Computed properties of Be2SSe (I-42d)

The starting structure is a calculated one from the Alexandria database (agm002803006).

r2SCAN: meta-GGA DFT (VASP), gave the structure
HSE06: hybrid DFT (VASP), at the r2SCAN geometry

Computing times, on virtual CPUs of a shared Intel Xeon server
Method | k-points | One run
r2SCAN (VASP) | 7×7×7 | 1.9 min on 1 CPU
r2SCAN+D3(BJ) (VASP) | 7×7×7 | 2.9 min on 1 CPU
HSE06 (VASP) | 4×4×4 | 6.3 min on 2 CPUs
RS-DDH (VASP) | 4×4×4 | 12 min on 2 CPUs
One run is the wall time to compute the 8-atom cell from scratch, at fixed geometry with those k-points, plus any analysis of its bands, orbitals and charges, which differs between methods. One run of RS-DDH (VASP) leaves out the run for its permittivity.

The formation energy's elemental references include the S8 molecule. For the thermal conductivity, force constants were fitted to randomly displaced supercells, with k-meshes of their own, for the phonons' Boltzmann equation with three-phonon, four-phonon and isotope scattering. The crystal is perfect, ordered and at its 0 K volume, and conduction and scattering by electrons are left out. With r2SCAN or PBEsol, half of about 90 measured crystals came within a fifth and nine in ten within a factor of 2, not counting the softest and most anharmonic, for which no value is given. Where no program gave Born charges under r2SCAN, PBEsol's were used, which in eleven tests changed a value by up to 4%. A random alloy can conduct several times less than an ordered one, and tens of times less if its masses differ widely. A learned potential lacks long-range dipole forces, and is typically 10 to 25% from DFT.

data_Be2SSe
_symmetry_space_group_name_H-M 'I-42d'
_symmetry_Int_Tables_number 122
_cell_length_a 5.02
_cell_length_b 5.02
_cell_length_c 10.032
_cell_angle_alpha 90
_cell_angle_beta 90
_cell_angle_gamma 90
loop_
_atom_site_label
_atom_site_fract_x
_atom_site_fract_y
_atom_site_fract_z
Be1 0.25 0.2319 0.375
S1 0 0 0.5
Se1 0 0 0

At 0 K, r2SCAN finds no imaginary vibration at the zone centre.

Method | Band gap (eV) | Formation energy (eV/atom) | Volume per atom (Å³) | Mean lattice thermal conductivity at 300 K (W/(m K))
r2SCAN | 3.28 | −1.074 | 15.80 | 56.5
HSE06 | 3.72 | n/a | n/a | n/a

In r2SCAN the gap is direct; the valence edge is mainly Se p and S p.